Crystal record: K4Na2AsSb (P-6m2)

This crystal was built from K4Na2AsBi (P-6m2) by replacing Bi by Sb.

How was it computed?
Structure relaxed by HSE06 in our DFT code. Relaxed separately: r2SCAN (our DFT code) and the machine-learned potential SevenNet-l3i5.

Computing times, on virtual CPUs of a shared Intel Xeon server
Method | k-points | One run
HSE06 (our DFT code) | 6×6×3 | 3.1 min on 4 CPUs
r2SCAN (our DFT code) | 6×6×3 | 2.2 min on 1 CPU
r2SCAN+rVV10 (our DFT code) | 6×6×3 | 1.9 min on 1 CPU
r2SCAN0 (our DFT code) | 3×3×2 | 5.3 min on 1 CPU
SevenNet-l3i5 | n/a | under 1 s on 1 CPU
One run is the wall time to compute the 8-atom cell from scratch, at fixed geometry with those k-points, plus any analysis of its bands, orbitals and charges, which differs between methods. Semilocal runs correct the energies, forces and stresses of r2SCAN0 (our DFT code) for a coarse k-mesh, and a single run's time leaves them out.

Spin-orbit coupling is left out of the properties listed below, though the crystal holds Sb.

Where are the atoms?
The crystal is hexagonal (P-6m2). Its primitive cell in POSCAR format:
K4Na2AsSb
1.0
5.4909 0 0
-2.7454 4.7553 0
0 0 10.7994
Na K As Sb
2 4 1 1
Direct
0.6667 0.3333 0
0.6667 0.3333 0.5
0 0 0.3415
0 0 0.6585
0.3333 0.6667 0.1705
0.3333 0.6667 0.8295
0.3333 0.6667 0.5
0 0 0

What is known of its stability?
At 0 K, HSE06 finds no imaginary vibration at the zone centre.

What does the calculation predict?
Property | Method and value
Band gap (eV) | HSE06 gives 0.75, r2SCAN gives 0.67
Formation energy (eV/atom) | HSE06 gives −0.461, r2SCAN gives −0.543, SevenNet-l3i5 gives −0.428
Volume per atom (Å³) | HSE06 gives 35.25, r2SCAN gives 34.94, SevenNet-l3i5 gives 35.89
Bulk modulus (GPa) | SevenNet-l3i5 gives 15
Harmonic-mean electron mass (m_e) | r2SCAN gives 0.152
Harmonic-mean hole mass (m_e) | r2SCAN gives 0.72

In HSE06 the gap is direct. r2SCAN0 typically makes a semiconductor's gap 0.7 eV too wide. The hybrid r2SCAN0 in our DFT code disagrees on the band gap, giving 1.63 eV. GAM typically makes a semiconductor's gap 0.7 eV too narrow. GAM in the program VASP disagrees on the band gap, giving 0.00 eV.